Crystal record: NaSrSeCl (R3m)

The starting structure is a calculated one from the Alexandria database (agm005208758).

How was it computed?
Structure relaxed by r2SCAN in the program VASP. Also run on that structure: the hybrid HSE06 (VASP).

Computing times, on virtual CPUs of a shared Intel Xeon server
Method | k-points | One run
r2SCAN (VASP) | 7×7×7 | not given
MS2 (GPAW) | 7×7×7 | 3.2 min on 4 CPUs
HSE06 (VASP) | 4×4×4 | not given
DD-r2SCANH (VASP) | 4×4×4 | not given
HSE06+BSE (VASP) | 9×9×9 | not given
One run is the wall time to compute the 4-atom cell from scratch, at fixed geometry with those k-points, plus any analysis of its bands, orbitals and charges, which differs between methods. One run of DD-r2SCANH (VASP) leaves out the run for its permittivity. The time of a method with +BSE in its name includes its semilocal bands and screening, but not the run whose gap it borrows.

For the thermal conductivity, force constants were fitted to randomly displaced supercells, with k-meshes of their own, for the phonons' Boltzmann equation with three-phonon, four-phonon and isotope scattering. The crystal is perfect, ordered and at its 0 K volume, and conduction and scattering by electrons are left out. With r2SCAN or PBEsol, half of about 90 measured crystals came within a fifth and nine in ten within a factor of 2, not counting the softest and most anharmonic, for which no value is given. Heat that tunnels between modes is added, by Wigner's formula. Where no program gave Born charges under r2SCAN, PBEsol's were used, which in eleven tests changed a value by up to 4%. Where vibrations are sensitive to thermal motion, as here, PBEsol has typically come out a sixth too low. A learned potential lacks long-range dipole forces, and is typically 10 to 25% from DFT.

Where are the atoms?
{"space_group": "R3m (No. 160, hexagonal axes)", "abc_angstrom": [4.379, 4.379, 20.274], "angles": [90, 90, 120], "sites": [["Na", "3a", 0, 0, 0.0017], ["Cl", "3a", 0, 0, 0.7636], ["Se", "3a", 0, 0, 0.2626], ["Sr", "3a", 0, 0, 0.5159]]}

What does the calculation predict?
Property | Method and value
Band gap (eV) | r2SCAN gives 3.28, HSE06 gives 3.67
Formation energy (eV/atom) | r2SCAN gives −2.122
Volume per atom (Å³) | r2SCAN gives 28.06
Mean lattice thermal conductivity at 300 K (W/(m K)) | r2SCAN gives 2.11

In r2SCAN the gap is direct; the valence edge is mainly Se p; the conduction edge is mainly Cl s, Se s and Na s. The hybrid DD-r2SCANH in the program VASP disagrees on the band gap, giving 4.75 eV. LDA in the program GPAW disagrees on the volume per atom, giving 25.92 Å³. TM in the program VASP has no result, as its relaxation didn't settle in 14 steps. Excitons were added by the Bethe-Salpeter equation (HSE06+BSE, in VASP), on PBEsol bands moved rigidly to the gap of HSE06. The equation's k-mesh and limited bands can put its refractive index 5% off, or 10% near the absorption edge. HSE06's gap is often 1 to 3 eV too narrow in a wide-gap crystal, and about 1 eV in a thin film, which puts the excitons too low by as much, and an index up to 15% too high. In HSE06+BSE, the mean refractive index at 589 nm is 2.15.

What is known of its stability?
At 0 K, PBEsol in the program VASP finds no imaginary vibration at the zone centre.